PbCdSn4S6 (P2/m)

The starting structure is that of PbSn2Se3 (P-3m1), with Se replaced by S and half of the Pb replaced by Cd in one ordered arrangement.

Method
Structure relaxed by r2SCAN in the program VASP. Relaxed separately: PBEsol (VASP), the machine-learned potential MACE-MPA-0 and optPBE-vdW (VASP).

Computing times, on virtual CPUs of a shared Intel Xeon server
Method | k-points | One run
r2SCAN (VASP) | 4×7×3 | not given
r2SCAN (GPAW) | 4×7×3 | 15 min on 8 CPUs
PBEsol (VASP) | 4×7×3 | not given
optPBE-vdW (VASP) | 4×7×3 | not given
MACE-MPA-0 | n/a | under 1 s on 1 CPU
One run is the wall time to compute the 12-atom cell from scratch, at fixed geometry with those k-points, plus any analysis of its bands, orbitals and charges, which differs between methods.

A machine-learned potential finds that this structure, once disturbed, distorts and gains at least 6 meV per atom. The formation energy's elemental references include the S8 molecule. optPBE-vdW is a nonlocal van der Waals functional whose exchange was fitted to molecular dimers.

Structure
data_PbCdSn4S6
_symmetry_space_group_name_H-M 'P2/m'
_symmetry_Int_Tables_number 10
_cell_length_a 7.133
_cell_length_b 4.104
_cell_length_c 9.965
_cell_angle_alpha 90
_cell_angle_beta 90.35
_cell_angle_gamma 90
loop_
_atom_site_label
_atom_site_fract_x
_atom_site_fract_y
_atom_site_fract_z
S1 0.8117 0.5 0.162
S2 0.3463 0 0.162
S3 0 0 0.5
S4 0.5 0.5 0.5
Cd1 0.5 0.5 0
Sn1 0.1739 0.5 0.3367
Sn2 0.6638 0 0.3264
Pb1 0 0 0

Cd has 6 S at 2.74 to 2.84 Å; Sn has 6 S at 2.79 to 3.11 Å; Pb has 6 S at 2.94 Å.

Properties
Property | r2SCAN | PBEsol | MACE-MPA-0 | optPBE-vdW
Formation energy (eV/atom) | −0.479 | −0.470 | −0.434 | −0.586
Volume per atom (Å³) | 24.31 | 23.41 | 24.70 | 25.16
Bulk modulus (GPa) | n/a | n/a | 54 | n/a

It has no band gap in r2SCAN.

Stability
At 0 K, MACE-MPA-0 finds a vibration that is very soft or unstable.